Relaxed structures: TaNbAsP

In TaNbAsP, one P atom in 12 (next to 2 Nb and 4 Ta) was replaced by Si, Ge or Sn. All runs used one cell of 48 atoms, in which the atoms and the lattice relaxed.

TaNbAsP (P1), relaxed in r2SCAN:
48
Lattice="0 6.7892 -0.0007 6.7733 -3.3945 0.0037 -1.7018 -1.6956 -17.3745" pbc="T T T"
As -0.005 -1.696 -15.472
As 3.381 -1.696 -15.471
As -0.005 1.699 -15.473
As 3.381 1.699 -15.471
Nb 5.075 -3.393 -14.468
Nb 1.688 0.002 -14.47
Nb 5.075 0.002 -14.468
Nb 1.688 3.396 -14.47
As 3.381 -3.394 -12.48
As -0.005 0.001 -12.482
As 3.381 0.001 -12.48
As -0.005 3.395 -12.482
Nb 1.687 -1.697 -11.457
Nb 5.074 -1.697 -11.455
Nb 1.687 1.698 -11.457
Nb 5.074 1.698 -11.455
P 5.077 -3.394 -9.573
P 1.69 0.001 -9.575
P 5.077 0.001 -9.573
P 1.69 3.395 -9.575
Ta 3.383 -1.696 -8.656
Ta -0.003 1.699 -8.658
Ta 3.383 1.699 -8.656
Ta -0.003 5.093 -8.658
P 1.69 -1.697 -6.769
P 5.076 -1.697 -6.767
P 1.69 1.698 -6.769
P 5.076 1.698 -6.767
Ta -0.004 0.001 -5.867
Ta 3.382 0.001 -5.866
Ta -0.004 3.395 -5.868
Ta 3.382 3.395 -5.866
As 3.385 -1.696 -3.882
As -0.001 1.698 -3.884
As 3.385 1.698 -3.882
As -0.001 5.093 -3.884
Ta 1.692 0.001 -2.873
Ta 5.078 0.001 -2.872
Ta 1.692 3.396 -2.874
Ta 5.078 3.396 -2.872
P -0.002 0 -1.003
P 3.385 0 -1.001
P -0.002 3.394 -1.003
P 3.385 3.394 -1.001
Nb 5.077 -1.698 -0.096
Nb 1.69 1.697 -0.098
Nb 5.077 1.697 -0.096
Nb 1.69 5.091 -0.098

TaNbAsP (P1), relaxed in HSE06:
48
Lattice="-0.0003 6.7444 -0.0003 6.742 -3.3725 -0.0006 -1.6833 -1.6853 -17.3413" pbc="T T T"
As -0.001 -1.684 -15.438
As 3.37 -1.684 -15.439
As -0.001 1.688 -15.439
As 3.37 1.688 -15.439
Nb 5.056 -3.371 -14.438
Nb 1.685 0.002 -14.437
Nb 5.056 0.002 -14.438
Nb 1.685 3.374 -14.438
As 3.371 -3.372 -12.461
As 0 0 -12.46
As 3.371 0 -12.461
As 0 3.372 -12.461
Nb 1.686 -1.686 -11.446
Nb 5.057 -1.686 -11.447
Nb 1.686 1.686 -11.446
Nb 5.057 1.686 -11.447
P 5.059 -3.373 -9.573
P 1.688 0 -9.573
P 5.058 0 -9.573
P 1.687 3.372 -9.573
Ta 3.373 -1.686 -8.65
Ta 0.002 1.686 -8.65
Ta 3.373 1.686 -8.65
Ta 0.002 5.058 -8.65
P 1.689 -1.687 -6.765
P 5.059 -1.687 -6.765
P 1.688 1.686 -6.765
P 5.059 1.685 -6.765
Ta 0.004 -0.001 -5.854
Ta 3.375 -0.001 -5.855
Ta 0.003 3.371 -5.855
Ta 3.374 3.371 -5.855
As 3.371 -1.686 -3.876
As 0 1.686 -3.875
As 3.371 1.686 -3.876
As 0 5.058 -3.876
Ta 1.686 -0.001 -2.864
Ta 5.057 -0.001 -2.865
Ta 1.686 3.371 -2.864
Ta 5.057 3.371 -2.865
P 0 0.001 -0.993
P 3.371 0.001 -0.993
P 0 3.373 -0.993
P 3.37 3.373 -0.994
Nb 5.058 -1.685 -0.084
Nb 1.687 1.687 -0.084
Nb 5.058 1.687 -0.084
Nb 1.687 5.06 -0.084

Si substituting for P (next to 2 Nb and 4 Ta) in TaNbAsP (P1), 1 in 12, relaxed in r2SCAN:
48
Lattice="0.0003 6.7968 0.0052 6.7831 -3.3981 0.0003 -1.7033 -1.7125 -17.3805" pbc="T T T"
As -0.005 -1.711 -15.474
As 3.386 -1.711 -15.473
As -0.005 1.687 -15.471
As 3.386 1.687 -15.47
Nb 5.082 -3.412 -14.476
Nb 1.693 -0.014 -14.473
Nb 5.082 -0.014 -14.47
Nb 1.689 3.384 -14.472
As 3.377 -3.405 -12.496
As 0.003 -0.007 -12.495
As 3.392 -0.007 -12.479
As -0.012 3.391 -12.478
Nb 1.689 -1.707 -11.467
Nb 5.08 -1.722 -11.478
Nb 1.689 1.691 -11.464
Nb 5.08 1.705 -11.478
P 5.083 -3.406 -9.597
P 1.715 -0.008 -9.586
Si 5.084 -0.007 -9.574
P 1.669 3.391 -9.583
Ta 3.371 -1.736 -8.66
Ta 0.013 1.662 -8.658
Ta 3.371 1.717 -8.657
Ta 0.013 5.116 -8.655
P 1.693 -1.703 -6.762
P 5.084 -1.698 -6.785
P 1.693 1.696 -6.76
P 5.084 1.692 -6.782
Ta -0.01 -0.003 -5.86
Ta 3.389 -0.002 -5.86
Ta -0.007 3.396 -5.858
Ta 3.39 3.395 -5.856
As 3.393 -1.701 -3.883
As 0 1.697 -3.882
As 3.393 1.697 -3.88
As 0.001 5.096 -3.879
Ta 1.696 -0.004 -2.869
Ta 5.088 -0.004 -2.868
Ta 1.696 3.394 -2.867
Ta 5.088 3.395 -2.865
P 0 0 -1
P 3.392 0 -0.998
P 0 3.398 -0.997
P 3.391 3.399 -0.996
Nb 5.086 -1.699 -0.094
Nb 1.694 1.7 -0.093
Nb 5.087 1.7 -0.092
Nb 1.695 5.098 -0.09

Si substituting for P (next to 2 Nb and 4 Ta) in TaNbAsP (P1), 1 in 12, relaxed in PBEsol:
48
Lattice="0.0003 6.7617 0.0049 6.7466 -3.3806 0.0002 -1.6936 -1.703 -17.1805" pbc="T T T"
As -0.004 -1.702 -15.293
As 3.368 -1.702 -15.293
As -0.004 1.678 -15.291
As 3.368 1.679 -15.29
Nb 5.055 -3.394 -14.311
Nb 1.685 -0.014 -14.308
Nb 5.055 -0.014 -14.305
Nb 1.68 3.367 -14.307
As 3.359 -3.387 -12.352
As 0.004 -0.006 -12.351
As 3.375 -0.006 -12.333
As -0.013 3.374 -12.332
Nb 5.053 -1.715 -11.357
Nb 5.053 1.7 -11.356
Nb 1.68 -1.698 -11.343
Nb 1.68 1.683 -11.341
P 5.056 -3.389 -9.489
P 1.711 -0.008 -9.478
Si 5.057 -0.007 -9.465
P 1.655 3.374 -9.475
Ta 3.351 -1.732 -8.568
Ta 0.016 1.649 -8.565
Ta 3.35 1.712 -8.565
Ta 0.016 5.093 -8.563
P 1.684 -1.693 -6.683
P 5.057 -1.689 -6.708
P 1.684 1.687 -6.68
P 5.057 1.684 -6.705
Ta -0.009 -0.003 -5.796
Ta 3.372 -0.001 -5.798
Ta -0.008 3.379 -5.796
Ta 3.372 3.378 -5.793
As 3.375 -1.692 -3.834
As 0 1.688 -3.833
As 3.375 1.688 -3.831
As 0.001 5.069 -3.83
Ta 1.687 -0.005 -2.835
Ta 5.06 -0.005 -2.835
Ta 1.687 3.376 -2.834
Ta 5.061 3.376 -2.831
P 0 0.001 -0.975
P 3.373 0 -0.974
P 0 3.381 -0.973
P 3.373 3.382 -0.971
Nb 5.059 -1.689 -0.092
Nb 1.686 1.692 -0.09
Nb 5.06 1.692 -0.089
Nb 1.686 5.072 -0.087

Si substituting for P (next to 2 Nb and 4 Ta) in TaNbAsP (P1), 1 in 12, relaxed in HSE06:
48
Lattice="-0.0004 6.7678 0.0017 6.738 -3.3843 -0.0005 -1.6853 -1.6961 -17.3384" pbc="T T T"
As -0.001 -1.695 -15.432
As 3.368 -1.695 -15.433
As -0.001 1.689 -15.432
As 3.368 1.689 -15.432
Nb 5.052 -3.387 -14.44
Nb 1.686 -0.003 -14.437
Nb 5.052 -0.003 -14.433
Nb 1.681 3.381 -14.435
As 3.36 -3.387 -12.468
As 0.007 -0.003 -12.467
As 3.373 -0.004 -12.454
As -0.007 3.38 -12.453
Nb 1.683 -1.695 -11.454
Nb 5.052 -1.71 -11.47
Nb 1.684 1.689 -11.453
Nb 5.051 1.703 -11.47
P 5.054 -3.389 -9.593
P 1.71 -0.004 -9.577
Si 5.054 -0.003 -9.572
P 1.659 3.38 -9.577
Ta 3.351 -1.724 -8.65
Ta 0.017 1.661 -8.649
Ta 3.351 1.716 -8.649
Ta 0.017 5.1 -8.648
P 1.685 -1.694 -6.752
P 5.054 -1.691 -6.776
P 1.685 1.691 -6.751
P 5.054 1.688 -6.774
Ta -0.004 -0.003 -5.846
Ta 3.372 -0.003 -5.848
Ta -0.002 3.382 -5.846
Ta 3.373 3.381 -5.845
As 3.37 -1.692 -3.871
As -0.001 1.692 -3.871
As 3.369 1.69 -3.87
As -0.001 5.075 -3.869
Ta 1.684 -0.003 -2.859
Ta 5.053 -0.003 -2.858
Ta 1.685 3.381 -2.857
Ta 5.053 3.381 -2.857
P -0.001 0.001 -0.983
P 3.369 0.001 -0.982
P 0 3.384 -0.982
P 3.368 3.385 -0.98
Nb 5.054 -1.69 -0.077
Nb 1.684 1.694 -0.077
Nb 5.052 1.695 -0.078
Nb 1.684 5.079 -0.075

Ge substituting for P (next to 2 Nb and 4 Ta) in TaNbAsP (P1), 1 in 12, relaxed in r2SCAN:
48
Lattice="0.0003 6.8043 0.0052 6.7847 -3.4019 0.0002 -1.7036 -1.7144 -17.3905" pbc="T T T"
As -0.005 -1.713 -15.487
As 3.387 -1.713 -15.486
As -0.005 1.689 -15.485
As 3.387 1.689 -15.484
Nb 5.084 -3.416 -14.489
Nb 1.695 -0.014 -14.488
Nb 5.084 -0.014 -14.482
Nb 1.688 3.388 -14.487
As 3.373 -3.409 -12.512
As 0.008 -0.007 -12.511
As 3.394 -0.007 -12.491
As -0.012 3.395 -12.49
Nb 1.69 -1.709 -11.475
Nb 5.081 -1.739 -11.502
Nb 1.69 1.693 -11.473
Nb 5.082 1.722 -11.501
P 5.085 -3.41 -9.607
P 1.724 -0.008 -9.589
Ge 5.086 -0.007 -9.576
P 1.661 3.395 -9.586
Ta 3.359 -1.755 -8.657
Ta 0.027 1.647 -8.654
Ta 3.359 1.736 -8.654
Ta 0.026 5.138 -8.652
P 1.693 -1.705 -6.756
P 5.085 -1.704 -6.785
P 1.694 1.697 -6.753
P 5.086 1.697 -6.781
Ta -0.009 -0.003 -5.857
Ta 3.393 -0.002 -5.858
Ta -0.01 3.4 -5.856
Ta 3.391 3.399 -5.853
As 3.393 -1.703 -3.882
As 0 1.699 -3.881
As 3.393 1.699 -3.879
As 0 5.101 -3.878
Ta 1.696 -0.004 -2.869
Ta 5.089 -0.004 -2.869
Ta 1.696 3.398 -2.867
Ta 5.089 3.398 -2.864
P 0 0 -1.001
P 3.392 0 -0.999
P 0 3.402 -0.998
P 3.392 3.403 -0.996
Nb 5.087 -1.7 -0.097
Nb 1.695 1.702 -0.095
Nb 5.088 1.702 -0.094
Nb 1.695 5.104 -0.092

Ge substituting for P (next to 2 Nb and 4 Ta) in TaNbAsP (P1), 1 in 12, relaxed in PBEsol:
48
Lattice="0.0003 6.7693 0.0047 6.748 -3.3843 0.0003 -1.6938 -1.7044 -17.1896" pbc="T T T"
As -0.004 -1.703 -15.306
As 3.369 -1.704 -15.305
As -0.005 1.68 -15.303
As 3.369 1.681 -15.302
Nb 5.056 -3.398 -14.323
Nb 1.687 -0.013 -14.322
Nb 5.056 -0.013 -14.318
Nb 1.678 3.371 -14.321
As 3.354 -3.39 -12.367
As 0.009 -0.006 -12.366
As 3.377 -0.006 -12.345
As -0.013 3.378 -12.344
Nb 1.681 -1.699 -11.351
Nb 5.054 -1.731 -11.378
Nb 5.055 1.717 -11.378
Nb 1.681 1.686 -11.348
P 5.057 -3.392 -9.498
P 1.721 -0.007 -9.482
Ge 5.058 -0.007 -9.467
P 1.646 3.378 -9.479
Ta 3.339 -1.75 -8.564
Ta 0.028 1.635 -8.561
Ta 3.339 1.731 -8.561
Ta 0.028 5.116 -8.559
P 1.684 -1.695 -6.675
P 5.058 -1.695 -6.707
P 1.684 1.69 -6.673
P 5.058 1.69 -6.704
Ta -0.008 -0.002 -5.793
Ta 3.376 -0.001 -5.795
Ta -0.011 3.383 -5.794
Ta 3.372 3.382 -5.789
As 3.375 -1.694 -3.833
As 0 1.69 -3.832
As 3.376 1.69 -3.83
As 0 5.075 -3.829
Ta 1.687 -0.004 -2.836
Ta 5.061 -0.004 -2.835
Ta 1.688 3.38 -2.834
Ta 5.062 3.381 -2.831
P 0 0.001 -0.976
P 3.374 0 -0.975
P 0 3.385 -0.974
P 3.374 3.386 -0.972
Nb 5.06 -1.691 -0.094
Nb 1.686 1.693 -0.093
Nb 5.061 1.693 -0.091
Nb 1.686 5.078 -0.089

Ge substituting for P (next to 2 Nb and 4 Ta) in TaNbAsP (P1), 1 in 12, relaxed in HSE06:
48
Lattice="-0.0003 6.7716 0.0019 6.7446 -3.3861 -0.0004 -1.6873 -1.6976 -17.343" pbc="T T T"
As -0.002 -1.696 -15.438
As 3.371 -1.697 -15.439
As -0.002 1.689 -15.438
As 3.371 1.689 -15.438
Nb 5.057 -3.39 -14.446
Nb 1.689 -0.004 -14.445
Nb 5.057 -0.005 -14.438
Nb 1.681 3.382 -14.442
As 3.358 -3.388 -12.478
As 0.012 -0.002 -12.478
As 3.377 -0.004 -12.46
As -0.008 3.382 -12.459
Nb 1.685 -1.695 -11.456
Nb 5.057 -1.726 -11.487
Nb 1.685 1.69 -11.455
Nb 5.056 1.72 -11.487
P 5.059 -3.39 -9.599
P 1.721 -0.003 -9.579
Ge 5.058 -0.003 -9.57
P 1.651 3.382 -9.579
Ta 3.341 -1.742 -8.646
Ta 0.03 1.645 -8.644
Ta 3.342 1.735 -8.644
Ta 0.03 5.12 -8.643
P 5.059 -1.696 -6.776
P 5.058 1.693 -6.775
P 1.687 -1.695 -6.745
P 1.686 1.692 -6.744
Ta -0.003 -0.003 -5.844
Ta 3.378 -0.003 -5.847
Ta -0.005 3.384 -5.844
Ta 3.376 3.383 -5.842
As 3.373 -1.693 -3.87
As -0.001 1.692 -3.87
As 3.372 1.691 -3.869
As -0.001 5.077 -3.868
Ta 1.685 -0.002 -2.86
Ta 5.058 -0.003 -2.859
Ta 1.687 3.384 -2.857
Ta 5.058 3.383 -2.858
P -0.001 0.001 -0.983
P 3.372 0 -0.983
P 0 3.386 -0.983
P 3.371 3.386 -0.981
Nb 5.059 -1.692 -0.078
Nb 1.686 1.694 -0.078
Nb 5.057 1.695 -0.078
Nb 1.686 5.081 -0.075

Sn substituting for P (next to 2 Nb and 4 Ta) in TaNbAsP (P1), 1 in 12, relaxed in r2SCAN:
48
Lattice="0.0003 6.843 0.0046 6.7953 -3.4212 0.0004 -1.7058 -1.7223 -17.4121" pbc="T T T"
As -0.006 -1.719 -15.52
As 3.394 -1.723 -15.52
As -0.006 1.698 -15.518
As 3.393 1.701 -15.517
Nb 5.092 -3.434 -14.521
Nb 1.702 -0.012 -14.529
Nb 5.091 -0.012 -14.517
Nb 1.686 3.409 -14.529
As 3.354 -3.428 -12.557
As 0.033 -0.006 -12.555
As 3.403 -0.007 -12.522
As -0.016 3.414 -12.521
Nb 5.089 -1.793 -11.58
Nb 5.09 1.778 -11.582
Nb 1.693 -1.718 -11.496
Nb 1.692 1.704 -11.495
P 5.094 -3.429 -9.641
P 1.777 -0.006 -9.601
Sn 5.095 -0.006 -9.565
P 1.615 3.415 -9.598
Ta 3.315 -1.841 -8.639
Ta 0.078 1.581 -8.634
Ta 3.315 1.823 -8.635
Ta 0.078 5.245 -8.633
P 5.093 -1.722 -6.79
P 5.094 1.718 -6.786
P 1.697 -1.713 -6.719
P 1.697 1.708 -6.718
Ta -0.009 -0.003 -5.842
Ta 3.411 0 -5.846
Ta -0.02 3.421 -5.845
Ta 3.398 3.419 -5.838
As 3.399 -1.711 -3.871
As -0.002 1.709 -3.871
As 3.399 1.709 -3.868
As -0.001 5.131 -3.867
Ta 1.699 -0.004 -2.87
Ta 5.096 -0.004 -2.869
Ta 1.698 3.417 -2.868
Ta 5.096 3.418 -2.862
P 0 0.001 -1.001
P 3.397 -0.001 -0.999
P -0.001 3.421 -0.999
P 3.396 3.423 -0.996
Nb 5.095 -1.71 -0.102
Nb 1.697 1.712 -0.102
Nb 5.096 1.712 -0.099
Nb 1.697 5.133 -0.097

Sn substituting for P (next to 2 Nb and 4 Ta) in TaNbAsP (P1), 1 in 12, relaxed in PBEsol:
48
Lattice="-0.0001 6.8164 0.0049 6.7605 -3.4083 0.0001 -1.6966 -1.7165 -17.1811" pbc="T T T"
As -0.006 -1.713 -15.307
As 3.376 -1.718 -15.307
As -0.007 1.69 -15.305
As 3.376 1.694 -15.304
Nb 5.065 -3.421 -14.332
Nb 1.694 -0.013 -14.341
Nb 5.064 -0.013 -14.331
Nb 1.675 3.395 -14.341
As 3.336 -3.414 -12.389
As 0.034 -0.006 -12.388
As 3.388 -0.007 -12.352
As -0.02 3.401 -12.352
Nb 5.063 -1.788 -11.438
Nb 1.684 -1.712 -11.354
Nb 1.683 1.697 -11.351
Nb 5.064 1.773 -11.438
P 5.068 -3.416 -9.516
P 1.78 -0.007 -9.477
P 1.595 3.402 -9.474
Sn 5.069 -0.007 -9.436
Ta 3.298 -1.839 -8.532
Ta 0.078 1.569 -8.528
Ta 3.298 1.822 -8.529
Ta 0.078 5.231 -8.526
P 5.068 -1.72 -6.701
P 5.069 1.713 -6.697
P 1.689 -1.707 -6.626
P 1.689 1.7 -6.623
Ta -0.008 -0.004 -5.765
Ta 3.396 -0.001 -5.773
Ta -0.02 3.406 -5.771
Ta 3.381 3.404 -5.761
As 3.381 -1.706 -3.815
As -0.002 1.702 -3.814
As 3.382 1.701 -3.812
As -0.002 5.109 -3.811
Ta 1.69 -0.004 -2.834
Ta 5.07 -0.004 -2.834
Ta 1.69 3.404 -2.832
Ta 5.07 3.404 -2.826
P 0 0.001 -0.974
P 3.379 -0.001 -0.973
P -0.001 3.408 -0.973
P 3.379 3.409 -0.969
Nb 5.069 -1.704 -0.1
Nb 1.689 1.704 -0.098
Nb 5.071 1.704 -0.096
Nb 1.688 5.113 -0.094

Sn substituting for P (next to 2 Nb and 4 Ta) in TaNbAsP (P1), 1 in 12, relaxed in HSE06:
48
Lattice="0.0002 6.8287 -0.0005 6.7543 -3.4141 -0.0004 -1.6868 -1.7057 -17.2943" pbc="T T T"
As 0 -1.706 -15.411
As 3.379 -1.707 -15.411
As 0 1.709 -15.411
As 3.38 1.71 -15.411
Nb 5.067 -3.413 -14.433
Nb 1.698 0.001 -14.442
Nb 5.068 0.002 -14.428
Nb 1.682 3.416 -14.44
As 3.341 -3.413 -12.477
As 0.038 0.001 -12.477
As 3.39 0.001 -12.447
As -0.011 3.415 -12.446
Nb 5.068 -1.783 -11.519
Nb 5.068 1.785 -11.52
Nb 1.69 -1.706 -11.433
Nb 1.69 1.707 -11.433
P 5.066 -3.414 -9.596
P 1.776 0 -9.552
P 1.601 3.415 -9.554
Sn 5.066 0 -9.52
Ta 3.299 -1.83 -8.597
Ta 0.079 1.584 -8.596
Ta 3.3 1.831 -8.597
Ta 0.078 5.245 -8.596
P 1.689 -1.706 -6.679
P 5.067 -1.72 -6.747
P 1.689 1.708 -6.679
P 5.066 1.721 -6.747
Ta -0.002 0 -5.799
Ta 3.39 0.001 -5.806
Ta -0.012 3.415 -5.805
Ta 3.381 3.414 -5.799
As 3.38 -1.704 -3.836
As -0.001 1.709 -3.837
As 3.379 1.706 -3.837
As -0.002 5.121 -3.837
Ta 1.689 0 -2.84
Ta 5.067 0 -2.838
Ta 1.69 3.415 -2.839
Ta 5.066 3.415 -2.837
P 0.001 0.001 -0.973
P 3.377 0.001 -0.974
P 0.001 3.414 -0.974
P 3.378 3.414 -0.972
Nb 5.072 -1.706 -0.093
Nb 1.689 1.708 -0.096
Nb 5.064 1.708 -0.093
Nb 1.688 5.122 -0.09
